Relaxed structures: TiMoSe3Te

In TiMoSe3Te, one Se atom in 12 (site 2 of 3) was replaced by P, S or As. All runs used one cell of 24 atoms, in which the atoms and the lattice relaxed.

TiMoSe3Te (P3m1), relaxed in r2SCAN+rVV10 (our DFT code):
{"group": "P3m1", "cell": {"a": 3.456, "c": 13.109}, "sites": [["Mo", "1c", "2/3", "1/3", 0.7379], ["Se", "1a", 0, 0, 0.6173], ["Se", "1c", "2/3", "1/3", 0.1328], ["Se", "1c", "2/3", "1/3", 0.3776], ["Te", "1a", 0, 0, 0.8787], ["Ti", "1a", 0, 0, 0.2556]]}

TiMoSe3Te (P3m1), relaxed in vdW-DF3-opt2 (Quantum ESPRESSO):
{"group": "P3m1", "cell": {"a": 3.45, "c": 12.918}, "sites": [["Mo", "1c", "2/3", "1/3", 0.2624], ["Se", "1a", 0, 0, 0.3855], ["Se", "1c", "2/3", "1/3", 0.6201], ["Se", "1c", "2/3", "1/3", 0.8701], ["Te", "1a", 0, 0, 0.117], ["Ti", "1a", 0, 0, 0.7449]]}

P substituting for Se (site 2 of 3) in TiMoSe3Te (P3m1), 1 in 12, relaxed in r2SCAN+rVV10 (our DFT code):
{"group": "P3m1", "cell": {"a": 6.925, "c": 12.977}, "sites": [["Mo", "1a", 0, 0, 0.7344], ["Mo", "3d", 0.5011, 0.0021, 0.7347], ["P", "1c", "2/3", "1/3", 0.6327], ["Se", "1a", 0, 0, 0.1333], ["Se", "1a", 0, 0, 0.3798], ["Se", "3d", 0.0006, 0.5003, 0.1327], ["Se", "3d", 0.1668, 0.3336, 0.6139], ["Se", "3d", 0.5008, 0.0015, 0.3796], ["Te", "1c", "2/3", "1/3", 0.8792], ["Te", "3d", 0.1657, 0.3315, 0.8775], ["Ti", "1c", "2/3", "1/3", 0.2557], ["Ti", "3d", 0.1668, 0.3335, 0.2566]]}

P substituting for Se (site 2 of 3) in TiMoSe3Te (P3m1), 1 in 12, relaxed in rVV10 (our DFT code):
{"group": "P3m1", "cell": {"a": 7.023, "c": 13.003}, "sites": [["Mo", "1a", 0, 0, 0.7346], ["Mo", "3d", 0.501, 0.0021, 0.7348], ["P", "1c", "2/3", "1/3", 0.6322], ["Se", "1a", 0, 0, 0.1312], ["Se", "1a", 0, 0, 0.3807], ["Se", "3d", 0.0004, 0.5002, 0.1307], ["Se", "3d", 0.1667, 0.3335, 0.6122], ["Se", "3d", 0.5007, 0.0015, 0.3808], ["Te", "1c", "2/3", "1/3", 0.8818], ["Te", "3d", 0.1659, 0.3318, 0.8801], ["Ti", "1c", "2/3", "1/3", 0.2558], ["Ti", "3d", 0.1668, 0.3336, 0.2561]]}

P substituting for Se (site 2 of 3) in TiMoSe3Te (P3m1), 1 in 12, relaxed in vdW-DF3-opt2 (Quantum ESPRESSO):
{"group": "P3m1", "cell": {"a": 6.906, "c": 12.836}, "sites": [["Mo", "1a", 0, 0, 0.7346], ["Mo", "3d", 0.5006, 0.0012, 0.7348], ["P", "1c", "2/3", "1/3", 0.6301], ["Se", "1a", 0, 0, 0.1303], ["Se", "1a", 0, 0, 0.3813], ["Se", "3d", 0.0006, 0.5003, 0.1296], ["Se", "3d", 0.1666, 0.3333, 0.6118], ["Se", "3d", 0.5009, 0.0018, 0.3813], ["Te", "1c", "2/3", "1/3", 0.8829], ["Te", "3d", 0.1659, 0.3317, 0.8818], ["Ti", "1c", "2/3", "1/3", 0.2551], ["Ti", "3d", 0.1668, 0.3336, 0.256]]}

S substituting for Se (site 2 of 3) in TiMoSe3Te (P3m1), 1 in 12, relaxed in r2SCAN+rVV10 (our DFT code):
{"group": "P3m1", "cell": {"a": 6.892, "c": 13.081}, "sites": [["Mo", "1a", 0, 0, 0.7363], ["Mo", "3d", 0.5025, 0.005, 0.7366], ["S", "1c", "2/3", "1/3", 0.6279], ["Se", "1a", 0, 0, 0.1325], ["Se", "1a", 0, 0, 0.3782], ["Se", "3d", 0.0002, 0.5001, 0.1325], ["Se", "3d", 0.1669, 0.3337, 0.6155], ["Se", "3d", 0.5002, 0.0004, 0.3783], ["Te", "1c", "2/3", "1/3", 0.8812], ["Te", "3d", 0.1668, 0.3337, 0.8773], ["Ti", "1c", "2/3", "1/3", 0.2558], ["Ti", "3d", 0.1667, 0.3334, 0.2558]]}

S substituting for Se (site 2 of 3) in TiMoSe3Te (P3m1), 1 in 12, relaxed in rVV10 (our DFT code):
{"group": "P3m1", "cell": {"a": 6.992, "c": 13.065}, "sites": [["Mo", "1a", 0, 0, 0.7361], ["Mo", "3d", 0.5026, 0.0052, 0.7362], ["S", "1c", "2/3", "1/3", 0.6265], ["Se", "1a", 0, 0, 0.1304], ["Se", "1a", 0, 0, 0.3796], ["Se", "3d", 0.1669, 0.3337, 0.6132], ["Se", "3d", 0.5, 0, 0.1308], ["Se", "3d", 0.5001, 0.0002, 0.3802], ["Te", "1c", "2/3", "1/3", 0.8839], ["Te", "3d", 0.167, 0.3339, 0.8798], ["Ti", "1c", "2/3", "1/3", 0.2565], ["Ti", "3d", 0.1667, 0.3335, 0.2555]]}

S substituting for Se (site 2 of 3) in TiMoSe3Te (P3m1), 1 in 12, relaxed in vdW-DF3-opt2 (Quantum ESPRESSO):
{"group": "P3m1", "cell": {"a": 6.879, "c": 12.892}, "sites": [["Mo", "1a", 0, 0, 0.7361], ["Mo", "3d", 0.5025, 0.0051, 0.7363], ["S", "1c", "2/3", "1/3", 0.6258], ["Se", "1a", 0, 0, 0.1293], ["Se", "1a", 0, 0, 0.3801], ["Se", "3d", 0, 0.5, 0.1295], ["Se", "3d", 0.1669, 0.3337, 0.6128], ["Se", "3d", 0.5001, 0.0003, 0.3805], ["Te", "1c", "2/3", "1/3", 0.8856], ["Te", "3d", 0.1669, 0.3337, 0.8816], ["Ti", "1c", "2/3", "1/3", 0.2556], ["Ti", "3d", 0.1667, 0.3335, 0.2551]]}

As substituting for Se (site 2 of 3) in TiMoSe3Te (P3m1), 1 in 12, relaxed in r2SCAN+rVV10 (our DFT code):
{"group": "P3m1", "cell": {"a": 6.94, "c": 12.948}, "sites": [["As", "1c", "2/3", "1/3", 0.6198], ["Mo", "1a", 0, 0, 0.7351], ["Mo", "3d", 0.0022, 0.5011, 0.7353], ["Se", "1a", 0, 0, 0.1339], ["Se", "1a", 0, 0, 0.3807], ["Se", "3d", 0.0007, 0.5003, 0.1332], ["Se", "3d", 0.1667, 0.3334, 0.6148], ["Se", "3d", 0.5008, 0.0016, 0.3803], ["Te", "1c", "2/3", "1/3", 0.8765], ["Te", "3d", 0.1658, 0.3316, 0.8786], ["Ti", "1c", "2/3", "1/3", 0.2556], ["Ti", "3d", 0.1667, 0.3335, 0.2573]]}

As substituting for Se (site 2 of 3) in TiMoSe3Te (P3m1), 1 in 12, relaxed in rVV10 (our DFT code):
{"group": "P3m1", "cell": {"a": 7.038, "c": 12.985}, "sites": [["As", "1c", "2/3", "1/3", 0.618], ["Mo", "1a", 0, 0, 0.7357], ["Mo", "3d", 0.0026, 0.5013, 0.7358], ["Se", "1a", 0, 0, 0.1321], ["Se", "1a", 0, 0, 0.3816], ["Se", "3d", 0.0009, 0.5004, 0.131], ["Se", "3d", 0.1666, 0.3333, 0.6135], ["Se", "3d", 0.501, 0.002, 0.381], ["Te", "1c", "2/3", "1/3", 0.879], ["Te", "3d", 0.1659, 0.3318, 0.8815], ["Ti", "1c", "2/3", "1/3", 0.2542], ["Ti", "3d", 0.1667, 0.3335, 0.257]]}

As substituting for Se (site 2 of 3) in TiMoSe3Te (P3m1), 1 in 12, relaxed in vdW-DF3-opt2 (Quantum ESPRESSO):
{"group": "P3m1", "cell": {"a": 6.922, "c": 12.812}, "sites": [["As", "1c", "2/3", "1/3", 0.6162], ["Mo", "1a", 0, 0, 0.7358], ["Mo", "3d", 0.0028, 0.5014, 0.7357], ["Se", "1a", 0, 0, 0.1309], ["Se", "1a", 0, 0, 0.3821], ["Se", "3d", 0.0009, 0.5005, 0.13], ["Se", "3d", 0.1666, 0.3332, 0.613], ["Se", "3d", 0.5011, 0.0022, 0.3816], ["Te", "1c", "2/3", "1/3", 0.8803], ["Te", "3d", 0.1659, 0.3318, 0.8832], ["Ti", "1c", "2/3", "1/3", 0.2541], ["Ti", "3d", 0.1667, 0.3334, 0.2567]]}
